Relaxed structures: TiWAl6

One point defect at a time was put into TiWAl6: Ti vacancy; W-on-Ti antisite. The perfect cell has 32 atoms. Its lattice was held, and the atoms relaxed.

A neutral Ti vacancy in TiWAl6 (P4/mmm), 32-atom cell, relaxed in PBE (VASP):
{"group": "I4/mmm", "cell": {"a": 7.64, "c": 16.918}, "sites": [["Al", "4d", 0, 0.5, 0.25], ["Al", "4e", 0, 0, 0.252], ["Al", "8h", 0.2387, 0.2387, 0.5], ["Al", "16n", 0, 0.2483, 0.1243], ["Al", "16n", 0, 0.2526, 0.3738], ["Ti", "2a", 0, 0, 0], ["Ti", "4c", 0, 0.5, 0], ["W", "8f", 0.25, 0.25, 0.25]]}

A neutral W-on-Ti antisite in TiWAl6 (P4/mmm), 32-atom cell, relaxed in PBE (VASP):
{"group": "I4/mmm", "cell": {"a": 7.64, "c": 16.918}, "sites": [["Al", "4d", 0, 0.5, 0.25], ["Al", "4e", 0, 0, 0.2474], ["Al", "8h", 0.2499, 0.2499, 0.5], ["Al", "16n", 0, 0.25, 0.3747], ["Al", "16n", 0, 0.2508, 0.1242], ["Ti", "2a", 0, 0, 0], ["Ti", "4c", 0, 0.5, 0], ["W", "2b", 0, 0, 0.5], ["W", "8f", 0.25, 0.25, 0.25]]}
